Sc3InGa2Al2O12 (R3)

Sc3InGa2Al2O12 was derived from In2GaAlO6 (R3; itself made from In2O3 by substitution) by replacing 75% of the In by Sc in an ordered pattern.

VASP relaxed the cell in PBE, with PBE PAW potentials (O, Al, Sc_sv, Ga_d, In_d), a 520 eV cutoff, Gaussian smearing of 0.02 eV. A copy was also relaxed with the machine-learned potential MACE-MPA-0+D3(BJ).

Computing times, on virtual CPUs of a shared server
Method | k-points | One run
PBE (VASP) | 5×5×5 | 4.7 min on 2 CPUs
MACE-MPA-0+D3(BJ) | n/a | under 1 s on 1 CPU
One run is the wall time to compute the 20-atom cell from scratch, at fixed geometry with those k-points, plus any analysis of its bands, orbitals and charges, which differs between methods.

Property | PBE | MACE-MPA-0+D3(BJ)
Band gap (eV) | 3.67 | n/a
Formation energy (eV/atom) | −2.684 | −2.933
Volume per atom (Å³) | 10.67 | 10.41
Bulk modulus (GPa) | n/a | 176
Harmonic-mean electron mass (m_e) | 0.434 | n/a

In PBE the gap is nearly direct in this ordered cell; the valence edge is mainly O p.

At 0 K, MACE-MPA-0+D3(BJ) finds no imaginary vibration in a supercell of 80 atoms.

The crystal is trigonal, R3 (No. 146, hexagonal axes), with a = 5.194 Å, c = 27.411 Å. Its sites are O 9b (0.0476, 0.3416, 0.2907), 9b (0.3228, 0.0480, 0.1252), 9b (0.6364, 0.0267, 0.2063), 9b (0.3037, 0.3558, 0.0385); Al 3a (0, 0, 0.3244), 3a (0, 0, 0.8253); Ga 3a (0, 0, 0.0719), 3a (0, 0, 0.5722); Sc 3a (0, 0, 0.1807), 3a (0, 0, 0.6787), 3a (0, 0, 0.9317); In 3a (0, 0, 0.4330). Sc has 6 O at 2.08 to 2.21 Å; Al has 6 O at 1.89 to 2.02 Å; In has 6 O at 2.13 to 2.28 Å.